MoCrAs4 (P2)

This crystal was modelled from MoCrBi4 (P2/m; itself made from CrSb2 by substitution) by replacing Bi by As.

Our DFT code relaxed the cell in PBEsol, with our DFT code's soft PAW datasets, plane waves to 420 eV, Gaussian smearing of 0.1 eV. That geometry also served for LDA (VASP). A copy was also relaxed with the machine-learned potential PET-OMat-S.

Computing times, on virtual CPUs of a shared Intel Xeon (Granite Rapids) server
Method | k-points | One run
PBEsol (our DFT code) | 6×6×6 | 1.7 min on 12 CPUs
LDA (VASP) | 6×6×6 | not given
PET-OMat-S | n/a | under 1 s on 1 CPU
One run is the wall time to compute the 12-atom cell from scratch, at fixed geometry with those k-points, plus any analysis of its bands, orbitals and charges, which differs between methods.

To within 0.02 Å, the relaxed crystal has the higher symmetry P2/m. In a test of crystals so near a higher symmetry, about one in twenty had stopped over 1 meV per atom short of its minimum. The density of states is a broadened average over interpolated bands, and can be 20% or more from the value at the Fermi level itself. Bulk MoCrAs4 was computed with one antiparallel order, which can lower its symmetry. At its relaxed geometry under PBEsol, the parallel order ends about 115 meV per magnetic atom higher, and no other order was tried.

The crystal is monoclinic (P2). Its 12-atom cell in POSCAR format:
MoCrAs4
1.0
0 -5.9707 0
-0.0236 2.9853 -5.5258
6.365 -2.9853 -0.0203
Cr Mo As
2 2 8
Direct
0 0 0
0.5 0 0
0.7501 0.5 0.5
0.2501 0.5 0.5
0.097 0.8298 0.636
0.0262 0.6781 0.1257
0.9031 0.1702 0.364
0.4737 0.3219 0.8743
0.597 0.8298 0.636
0.5262 0.6781 0.1257
0.4031 0.1702 0.364
0.9737 0.3219 0.8743

Property | Method and value
Formation energy (eV/atom) | PBEsol gives −0.064, PET-OMat-S gives −0.048
Volume per atom (Å³) | PBEsol gives 17.50, PET-OMat-S gives 18.35
Bulk modulus (GPa) | PET-OMat-S gives 115
Density of states within 0.4 eV of E_F (states/eV per atom) | PBEsol gives 0.70, LDA gives 0.77

It has no band gap in PBEsol, and the states at the Fermi level are mainly Mo d, As p and Cr d. Local-orbital PBEsol in the program CP2K has no result, as it failed a test of convergence.

At 0 K, PET-OMat-S finds no imaginary vibration in a supercell of 48 atoms.